Monoclinic Sn2GeSi3P8 from first principles

This crystal was derived from Sn2GeSi3N8 (Pm; itself made from Si3N4 by substitution) by replacing N by P.

We optimised the atoms and lattice with plane-wave PBEsol in VASP, keeping the symmetry. For comparison we relaxed it with the machine-learned potential SevenNet-l3i5.

Computing times, on virtual CPUs of a shared server
Method | k-points | One run
PBEsol (VASP) | 4×9×4 | 3.5 min on 8 CPUs
SevenNet-l3i5 | n/a | under 1 s on 1 CPU
One run is the wall time to compute the 14-atom cell from scratch, at fixed geometry with those k-points, plus any analysis of its bands, orbitals and charges, which differs between methods.

An atom moved by 1.8 Å as the cell relaxed, so its bonds may not be those that it was built with. A machine-learned potential finds that this structure, once disturbed, distorts and gains at least 28 meV per atom. The formation energy's elemental references include orthorhombic P.

data_Sn2GeSi3P8
_symmetry_space_group_name_H-M 'Pm'
_symmetry_Int_Tables_number 6
_cell_length_a 10.048
_cell_length_b 3.669
_cell_length_c 10.16
_cell_angle_alpha 90
_cell_angle_beta 117.71
_cell_angle_gamma 90
loop_
_atom_site_label
_atom_site_fract_x
_atom_site_fract_y
_atom_site_fract_z
P1 0.6602 0 0.3353
P2 0.3296 0.5 0.6706
P3 0.6875 0 0.9717
P4 0.995 0.5 0.306
P5 0.6784 0.5 0.6385
P6 0.3161 0 0.3372
P7 0.3071 0.5 0.0203
P8 0.0208 0 0.7159
Si1 0.2488 0.5 0.4293
Si2 0.5658 0 0.4936
Si3 0.1771 0.5 0.7702
Ge1 0.5841 0.5 0.8093
Sn1 0.9381 0 0.4392
Sn2 0.4914 0 0.0629

At 0 K, SevenNet-l3i5 finds it unstable, with imaginary vibration at the zone centre (down to 92i cm⁻¹). In PBEsol it is unstable against its elements.

Method | Formation energy (eV/atom) | Volume per atom (Å³)
PBEsol | 0.035 | 23.69
SevenNet-l3i5 | −0.005 | 24.66

It has no band gap in PBEsol.